Relaxed structures: Ni2CuSn

Biaxial strain was applied to Ni2CuSn in the (0001) plane. Positive strain is tensile. Indices refer to the conventional cell of the ordered crystal (R3m). On the cubic axes of the simpler crystal in which Ni and Cu aren't told apart, (0001) is of the type {111}. The atoms and the rest of the lattice relaxed, so that the only stress is the imposed one.

Ni2CuSn (R3m), -2% biaxial strain in the (0001) plane, relaxed in PBEsol (VASP):
{"group": "R3m", "cell": {"a": 4.078, "c": 20.956}, "sites": [["Cu", "3a", 0, 0, 0.7496], ["Cu", "3a", 0, 0, 0.8779], ["Ni", "3a", 0, 0, 0.1226], ["Ni", "3a", 0, 0, 0.2492], ["Ni", "3a", 0, 0, 0.3766], ["Ni", "3a", 0, 0, 0.6239], ["Sn", "3a", 0, 0, 0.0003], ["Sn", "3a", 0, 0, 0.5]]}

Ni2CuSn (R3m), -1% biaxial strain in the (0001) plane, relaxed in PBEsol (VASP):
{"group": "R3m", "cell": {"a": 4.12, "c": 20.757}, "sites": [["Cu", "3a", 0, 0, 0.7497], ["Cu", "3a", 0, 0, 0.8768], ["Ni", "3a", 0, 0, 0.1232], ["Ni", "3a", 0, 0, 0.2493], ["Ni", "3a", 0, 0, 0.376], ["Ni", "3a", 0, 0, 0.6247], ["Sn", "3a", 0, 0, 0.0002], ["Sn", "3a", 0, 0, 0.5001]]}

Ni2CuSn (R3m), +1% biaxial strain in the (0001) plane, relaxed in PBEsol (VASP):
{"group": "R3m", "cell": {"a": 4.203, "c": 20.426}, "sites": [["Cu", "3a", 0, 0, 0.7498], ["Cu", "3a", 0, 0, 0.8751], ["Ni", "3a", 0, 0, 0.1241], ["Ni", "3a", 0, 0, 0.2494], ["Ni", "3a", 0, 0, 0.3752], ["Ni", "3a", 0, 0, 0.6261], ["Sn", "3a", 0, 0, 0.5004], ["Sn", "3a", 0, 0, 0.9999]]}

Ni2CuSn (R3m), +2% biaxial strain in the (0001) plane, relaxed in PBEsol (VASP):
{"group": "R3m", "cell": {"a": 4.244, "c": 20.296}, "sites": [["Cu", "3a", 0, 0, 0.1256], ["Cu", "3a", 0, 0, 0.2502], ["Ni", "3a", 0, 0, 0.3735], ["Ni", "3a", 0, 0, 0.6251], ["Ni", "3a", 0, 0, 0.7505], ["Ni", "3a", 0, 0, 0.8755], ["Sn", "3a", 0, 0, 0.0002], ["Sn", "3a", 0, 0, 0.4995]]}

Ni2CuSn (R3m), +2% biaxial strain in the (0001) plane, other dimensions held, relaxed in PBEsol (VASP):
{"group": "R3m", "cell": {"a": 4.244, "c": 20.582}, "sites": [["Cu", "3a", 0, 0, 0.1249], ["Cu", "3a", 0, 0, 0.2503], ["Ni", "3a", 0, 0, 0.374], ["Ni", "3a", 0, 0, 0.6249], ["Ni", "3a", 0, 0, 0.7506], ["Ni", "3a", 0, 0, 0.8757], ["Sn", "3a", 0, 0, 0.4997], ["Sn", "3a", 0, 0, 0]]}
